Relaxed structures: Co2AgCu2

A uniaxial stress strained Co2AgCu2 along [001]. Positive strain is tensile. Indices refer to the conventional cell of the ordered crystal (C2/m). On the tetragonal axes of the simpler crystal in which Co and Cu aren't told apart, [001] is of the type <100>. The atoms and the rest of the lattice relaxed, so that the only stress is the imposed one.

Co2AgCu2 (C2/m), spin-polarized, relaxed in PBEsol (VASP):
{"group": "C2/m", "cell": {"a": 8.019, "b": 3.52, "c": 5.844, "beta": 132.7}, "sites": [["Ag", "2b", 0, 0.5, 0], ["Co", "4i", 0.1883, 0.5, 0.5759], ["Cu", "4i", 0.0965, 0, 0.7856]]}

Co2AgCu2 (C2/m), -2% uniaxial strain along [001], spin-polarized, relaxed in PBEsol (VASP):
{"group": "C2/m", "cell": {"a": 7.926, "b": 3.588, "c": 5.726, "beta": 132.11}, "sites": [["Ag", "2b", 0, 0.5, 0], ["Co", "4i", 0.1889, 0.5, 0.5795], ["Cu", "4i", 0.0952, 0, 0.7854]]}

Co2AgCu2 (C2/m), -1% uniaxial strain along [001], spin-polarized, relaxed in PBEsol (VASP):
{"group": "C2/m", "cell": {"a": 7.973, "b": 3.554, "c": 5.785, "beta": 132.43}, "sites": [["Ag", "2b", 0, 0.5, 0], ["Co", "4i", 0.1886, 0.5, 0.5777], ["Cu", "4i", 0.0959, 0, 0.7855]]}

Co2AgCu2 (C2/m), +1% uniaxial strain along [001], spin-polarized, relaxed in PBEsol (VASP):
{"group": "C2/m", "cell": {"a": 8.061, "b": 3.484, "c": 5.902, "beta": 132.9}, "sites": [["Ag", "2b", 0, 0.5, 0], ["Co", "4i", 0.188, 0.5, 0.5742], ["Cu", "4i", 0.0972, 0, 0.7856]]}

Co2AgCu2 (C2/m), +2% uniaxial strain along [001], spin-polarized, relaxed in PBEsol (VASP):
{"group": "C2/m", "cell": {"a": 8.102, "b": 3.443, "c": 5.942, "beta": 132.8}, "sites": [["Ag", "2b", 0, 0.5, 0], ["Co", "4i", 0.1155, 0, 0.4277], ["Cu", "4i", 0.1877, 0.5, 0.7856]]}

Co2AgCu2 (C2/m), +2% uniaxial strain along [001], other dimensions held, spin-polarized, relaxed in PBEsol (VASP):
{"group": "C2/m", "cell": {"a": 8.093, "b": 3.52, "c": 5.907, "beta": 132.72}, "sites": [["Ag", "2b", 0, 0.5, 0], ["Co", "4i", 0.1143, 0, 0.4268], ["Cu", "4i", 0.1888, 0.5, 0.7851]]}
